Relaxed structures: Pb2TiSnO6

A uniaxial stress strained Pb2TiSnO6 along [001]. Positive strain is tensile. The atoms and the rest of the lattice relaxed, so that the only stress is the imposed one.

Pb2TiSnO6 (P4mm), relaxed in LDA (VASP):
{"group": "P4mm", "cell": {"a": 5.578, "c": 4.111}, "sites": [["O", "1a", 0, 0, 0.9916], ["O", "1b", 0.5, 0.5, 0.9644], ["O", "4d", 0.2429, 0.2429, 0.5044], ["Pb", "2c", 0, 0.5, 0.8874], ["Sn", "1b", 0.5, 0.5, 0.4502], ["Ti", "1a", 0, 0, 0.4208]]}

Pb2TiSnO6 (P4mm), -1.2% uniaxial strain along [001], relaxed in LDA (VASP):
{"group": "P4mm", "cell": {"a": 5.594, "c": 4.062}, "sites": [["O", "1a", 0, 0, 0.9881], ["O", "1b", 0.5, 0.5, 0.9641], ["O", "4d", 0.2429, 0.2429, 0.5026], ["Pb", "2c", 0, 0.5, 0.8903], ["Sn", "1b", 0.5, 0.5, 0.4527], ["Ti", "1a", 0, 0, 0.4238]]}

Pb2TiSnO6 (P4mm), -2.4% uniaxial strain along [001], relaxed in LDA (VASP):
{"group": "P4mm", "cell": {"a": 5.611, "c": 4.013}, "sites": [["O", "1a", 0, 0, 0.9848], ["O", "1b", 0.5, 0.5, 0.964], ["O", "4d", 0.243, 0.243, 0.5006], ["Pb", "2c", 0, 0.5, 0.8933], ["Sn", "1b", 0.5, 0.5, 0.4548], ["Ti", "1a", 0, 0, 0.4271]]}

Pb2TiSnO6 (P4mm), -3.6% uniaxial strain along [001], relaxed in LDA (VASP):
{"group": "P4mm", "cell": {"a": 5.628, "c": 3.963}, "sites": [["O", "1a", 0, 0, 0.9815], ["O", "1b", 0.5, 0.5, 0.964], ["O", "4d", 0.2431, 0.2431, 0.4985], ["Pb", "2c", 0, 0.5, 0.8964], ["Sn", "1b", 0.5, 0.5, 0.4565], ["Ti", "1a", 0, 0, 0.4307]]}

Pb2TiSnO6 (P4mm), -3.6% uniaxial strain along [001], other dimensions held, relaxed in LDA (VASP):
{"group": "P4mm", "cell": {"a": 5.578, "c": 3.963}, "sites": [["O", "1a", 0, 0, 0.9792], ["O", "1b", 0.5, 0.5, 0.9633], ["O", "4d", 0.2431, 0.2431, 0.4975], ["Pb", "2c", 0, 0.5, 0.9011], ["Sn", "1b", 0.5, 0.5, 0.4556], ["Ti", "1a", 0, 0, 0.4294]]}
